Relaxed structures: InGa3AlN5

One point defect at a time was put into InGa3AlN5: Ga vacancy (site 1 of 3); Ga vacancy (site 3 of 3); Al interstitial. The perfect cell has 30 atoms. Its lattice was held, and the atoms relaxed.

A neutral Ga vacancy (site 1 of 3) in InGa3AlN5 (Cm), 30-atom cell, spin-polarized, relaxed in PBE (VASP):
29
Lattice="-5.4183 -4.8836 0 -5.4183 4.8836 0 3.9471 0 -6.9657" pbc="T T T"
In -1.502 -1.62 -6.957
In -1.502 1.62 -6.957
N -0.755 0 -5.86
N -0.874 -3.248 -5.732
N -0.874 3.248 -5.732
Al -4.415 -1.66 -5.55
Al 1.063 0 -5.53
Al -4.415 1.66 -5.55
N -4.162 0 -4.672
N -3.885 -3.258 -4.613
N -3.885 3.258 -4.613
Ga -1.964 -3.259 -4.127
Ga -1.964 3.259 -4.127
N -6.903 0 -3.078
N -1.398 -1.814 -2.973
N -1.398 1.814 -2.973
Ga -4.893 -3.264 -2.9
Ga -4.916 0 -2.881
Ga -4.893 3.264 -2.9
N -4.397 -1.623 -1.903
N 1.022 0 -1.915
N -4.397 1.623 -1.903
Ga -2.511 -1.612 -1.403
Ga -7.924 0 -1.399
Ga -2.511 1.612 -1.403
N -7.584 -1.63 -0.319
N -2.127 0 -0.328
N -7.584 1.63 -0.319
In -10.816 0 -0.01

A neutral Ga vacancy (site 3 of 3) in InGa3AlN5 (Cm), 30-atom cell, spin-polarized, relaxed in PBE (VASP):
29
Lattice="-5.4183 -4.8836 0 -5.4183 4.8836 0 3.9471 0 -6.9657" pbc="T T T"
In -1.429 1.628 -6.939
N -0.843 -3.256 -5.731
N -0.855 -0.016 -5.715
N -0.855 3.272 -5.715
Al -4.407 -1.623 -5.511
Al 1.011 -0.005 -5.512
Al -4.389 1.628 -5.54
N -3.878 -3.256 -4.623
N -3.906 0.006 -4.59
N -3.906 3.25 -4.59
Ga -1.952 -3.256 -4.13
Ga -1.989 -0.019 -4.115
Ga -1.989 3.274 -4.115
N -1.37 1.628 -3.302
N -1.487 -1.63 -3.096
N -6.906 0.003 -3.096
Ga -4.887 -3.256 -2.902
Ga -4.919 -0.021 -2.891
Ga -4.919 3.277 -2.891
N -4.404 -1.638 -1.914
N 1.014 0.01 -1.914
N -4.609 1.628 -1.945
Ga -2.508 -1.638 -1.415
Ga -7.926 0.011 -1.415
N -7.55 1.628 -0.316
N -7.525 -1.427 -0.209
N -2.107 -0.201 -0.209
In -5.429 -1.645 -0.017
In -0.011 0.018 -0.017

A neutral Al interstitial in InGa3AlN5 (Cm), 30-atom cell, relaxed in PBE (VASP):
31
Lattice="-5.4183 -4.8836 0 -5.4183 4.8836 0 3.9471 0 -6.9657" pbc="T T T"
In -1.493 -4.766 -6.915
In -1.493 1.51 -6.915
In -1.193 -1.628 -6.419
N -0.823 3.256 -5.744
Al -4.335 -1.628 -5.595
Al 1.143 0.006 -5.467
Al -4.276 1.622 -5.467
N -0.682 0.177 -5.358
N -6.101 1.451 -5.358
N -3.711 -3.248 -4.682
N -3.711 -0.008 -4.682
N -3.847 3.256 -4.561
Ga -1.949 3.256 -4.185
Ga -1.899 -3.279 -3.923
Ga -1.899 0.024 -3.923
Ga -4.82 -3.329 -3.078
Ga -4.82 0.073 -3.078
N -1.459 -1.628 -2.953
N -6.856 -0.148 -2.903
N -1.437 1.776 -2.903
Ga -4.904 3.256 -2.841
N -4.406 -1.628 -2.231
N 0.933 0.045 -1.935
N -4.485 1.583 -1.935
Al -6.24 -1.628 -1.661
Ga -2.613 -1.628 -1.363
Ga -8.113 0.107 -1.302
Ga -2.695 1.521 -1.302
N -7.786 -1.628 -0.458
N -2.206 -0.044 -0.284
N -7.624 1.672 -0.284
